Relaxed structures: HfZrSi2O8

Biaxial strain was applied to HfZrSi2O8 in the (110) plane. Positive strain is tensile. The atoms and the rest of the lattice relaxed, so that the only stress is the imposed one.

HfZrSi2O8 (I-4m2), -1.5% biaxial strain in the (110) plane, relaxed in PBEsol (VASP):
{"group": "F222", "cell": {"a": 5.884, "b": 9.179, "c": 9.486}, "sites": [["Hf", "4a", 0, 0, 0], ["O", "16k", 0.069, 0.1564, 0.1575], ["O", "16k", 0.1833, 0.0927, 0.5914], ["Si", "4b", 0, 0, 0.5], ["Si", "4c", 0.25, 0.25, 0.25], ["Zr", "4d", 0.25, 0.25, 0.75]]}

HfZrSi2O8 (I-4m2), -3% biaxial strain in the (110) plane, relaxed in PBEsol (VASP):
{"group": "F222", "cell": {"a": 5.794, "b": 9.039, "c": 9.656}, "sites": [["Hf", "4a", 0, 0, 0], ["O", "16k", 0.069, 0.1554, 0.1581], ["O", "16k", 0.1834, 0.0938, 0.5907], ["Si", "4b", 0, 0, 0.5], ["Si", "4c", 0.25, 0.25, 0.25], ["Zr", "4d", 0.25, 0.25, 0.75]]}

HfZrSi2O8 (I-4m2), -4.5% biaxial strain in the (110) plane, relaxed in PBEsol (VASP):
{"group": "F222", "cell": {"a": 5.704, "b": 8.9, "c": 9.829}, "sites": [["Hf", "4a", 0, 0, 0], ["O", "16k", 0.0691, 0.154, 0.159], ["O", "16k", 0.1834, 0.0953, 0.5897], ["Si", "4b", 0, 0, 0.5], ["Si", "4c", 0.25, 0.25, 0.25], ["Zr", "4d", 0.25, 0.25, 0.75]]}

HfZrSi2O8 (I-4m2), -4.5% biaxial strain in the (110) plane, other dimensions held, relaxed in PBEsol (VASP):
{"group": "F222", "cell": {"a": 5.704, "b": 8.9, "c": 9.319}, "sites": [["Hf", "4a", 0, 0, 0], ["O", "16k", 0.0702, 0.1543, 0.1566], ["O", "16k", 0.1821, 0.0949, 0.5922], ["Si", "4b", 0, 0, 0.5], ["Si", "4c", 0.25, 0.25, 0.25], ["Zr", "4d", 0.25, 0.25, 0.75]]}
